Tetragonal La2PtGa10 from first principles

This crystal was modelled from La2NiGa10 (I4/mmm) by replacing Ni by Pt.

Method
We optimised the atoms and lattice with plane-wave r2SCAN in VASP, keeping the symmetry. For comparison we relaxed it with the machine-learned potential MACE-MPA-0 and SOGGA (VASP).

Computing times, on virtual CPUs of a shared Intel Xeon server
Method | k-points | One run
r2SCAN (VASP) | 7×7×7 | 2.9 min on 16 CPUs
SOGGA (VASP) | 7×7×7 | 3.4 min on 8 CPUs
MACE-MPA-0 | n/a | under 1 s on 1 CPU
One run is the wall time to compute the 13-atom cell from scratch, at fixed geometry with those k-points, plus any analysis of its bands, orbitals and charges, which differs between methods.

SOGGA is a GGA for solids, which keeps the gradient expansion to second order. The density of states is a broadened average over interpolated bands, and can be 20% or more from the value at the Fermi level itself.

Structure
data_La2PtGa10
_symmetry_space_group_name_H-M 'I4/mmm'
_symmetry_Int_Tables_number 139
_cell_length_a 4.407
_cell_length_b 4.407
_cell_length_c 26.144
_cell_angle_alpha 90
_cell_angle_beta 90
_cell_angle_gamma 90
loop_
_atom_site_label
_atom_site_fract_x
_atom_site_fract_y
_atom_site_fract_z
Pt1 0 0 0
Ga1 0 0.5 0.25
Ga2 0 0 0.3018
Ga3 0 0 0.3952
Ga4 0 0.5 0.0511
La1 0 0 0.144

Properties
Formation energy (eV/atom): r2SCAN gives −0.634, MACE-MPA-0 gives −0.577, SOGGA gives −0.605
Volume per atom (Å³): r2SCAN gives 19.53, MACE-MPA-0 gives 20.19, SOGGA gives 18.89
Bulk modulus (GPa): MACE-MPA-0 gives 73
Density of states within 0.4 eV of E_F (states/eV per atom): r2SCAN gives 0.25, SOGGA gives 0.26

It has no band gap in r2SCAN.

Stability
At 0 K, MACE-MPA-0 finds no imaginary vibration in a supercell of 52 atoms.